Relaxed structures: PtNi2

In PtNi2, every Ni atom was replaced by Cu, Ru or Pd. Each began in the structure of PtNi2, and the atoms and the lattice relaxed within its symmetry.

PtRu2 (I4/mmm), relaxed in PBE:
{"group": "I4/mmm", "cell": {"a": 2.721, "c": 11.672}, "sites": [["Pt", "2b", 0, 0, 0.5], ["Ru", "4e", 0, 0, 0.1749]]}

PtPd2 (I4/mmm), relaxed in PBE:
{"group": "I4/mmm", "cell": {"a": 2.791, "c": 11.854}, "sites": [["Pd", "4e", 0, 0, 0.1668], ["Pt", "2b", 0, 0, 0.5]]}

PtPd2 (I4/mmm), held on the lattice of PtNi2, relaxed in PBE:
{"group": "I4/mmm", "cell": {"a": 2.682, "c": 10.548}, "sites": [["Pd", "4e", 0, 0, 0.1683], ["Pt", "2b", 0, 0, 0.5]]}
